Relaxed structures: MoN

Biaxial strain was applied to MoN in the (10-10) plane. Positive strain is tensile. The atoms and the rest of the lattice relaxed, so that the only stress is the imposed one.

MoN (P-6m2), -1% biaxial strain in the (10-10) plane, relaxed in PBEsol:
{"group": "Amm2", "cell": {"a": 2.797, "b": 2.816, "c": 4.961}, "sites": [["Mo", "2a", 0, 0, 0.9997], ["N", "2b", 0.5, 0, 0.667]]}

MoN (P-6m2), -2% biaxial strain in the (10-10) plane, relaxed in PBEsol:
{"group": "Amm2", "cell": {"a": 2.769, "b": 2.787, "c": 4.997}, "sites": [["Mo", "2a", 0, 0, 0.9993], ["N", "2b", 0.5, 0, 0.6674]]}

MoN (P-6m2), -3% biaxial strain in the (10-10) plane, relaxed in PBEsol:
{"group": "Amm2", "cell": {"a": 2.741, "b": 2.759, "c": 5.035}, "sites": [["Mo", "2a", 0, 0, 0.9987], ["N", "2b", 0.5, 0, 0.668]]}

MoN (P-6m2), -3% biaxial strain in the (10-10) plane, other dimensions held, relaxed in PBEsol:
{"group": "Amm2", "cell": {"a": 2.741, "b": 2.759, "c": 4.926}, "sites": [["Mo", "2a", 0, 0, 0.9991], ["N", "2b", 0.5, 0, 0.6676]]}
